Relaxed structures: GeSiO4

In GeSiO4, every Ge atom was replaced by Ti or Sn. Each began in the structure of GeSiO4, and the atoms and the lattice relaxed within its symmetry.

GeSiO4 (I-4), relaxed in r2SCAN (VASP):
{"group": "I-4", "cell": {"a": 4.968, "c": 7.455}, "sites": [["Ge", "2a", 0, 0, 0], ["O", "8g", 0.1289, 0.2607, 0.1295], ["Si", "2c", 0, 0.5, 0.25]]}

GeSiO4 (I-4), relaxed in LAK (VASP):
{"group": "I-4", "cell": {"a": 4.973, "c": 7.478}, "sites": [["Ge", "2a", 0, 0, 0], ["O", "8g", 0.1326, 0.263, 0.1302], ["Si", "2c", 0, 0.5, 0.25]]}

SnSiO4 (I-4), relaxed in r2SCAN (VASP):
{"group": "I-4", "cell": {"a": 5.251, "c": 7.78}, "sites": [["O", "8g", 0.1341, 0.2793, 0.1349], ["Si", "2c", 0, 0.5, 0.25], ["Sn", "2a", 0, 0, 0]]}

SnSiO4 (I-4), relaxed in LAK (VASP):
{"group": "I-4", "cell": {"a": 5.249, "c": 7.783}, "sites": [["O", "8g", 0.1324, 0.279, 0.1348], ["Si", "2c", 0, 0.5, 0.25], ["Sn", "2a", 0, 0, 0]]}

TiSiO4 (I-4), held on the lattice of GeSiO4, relaxed in r2SCAN (VASP):
{"group": "I-4", "cell": {"a": 4.968, "c": 7.454}, "sites": [["O", "8g", 0.1442, 0.2699, 0.13], ["Si", "2c", 0, 0.5, 0.25], ["Ti", "2a", 0, 0, 0]]}

TiSiO4 (I-4), held on the lattice of GeSiO4, relaxed in LAK (VASP):
{"group": "I-4", "cell": {"a": 4.972, "c": 7.478}, "sites": [["O", "8g", 0.1457, 0.2714, 0.1305], ["Si", "2c", 0, 0.5, 0.25], ["Ti", "2a", 0, 0, 0]]}
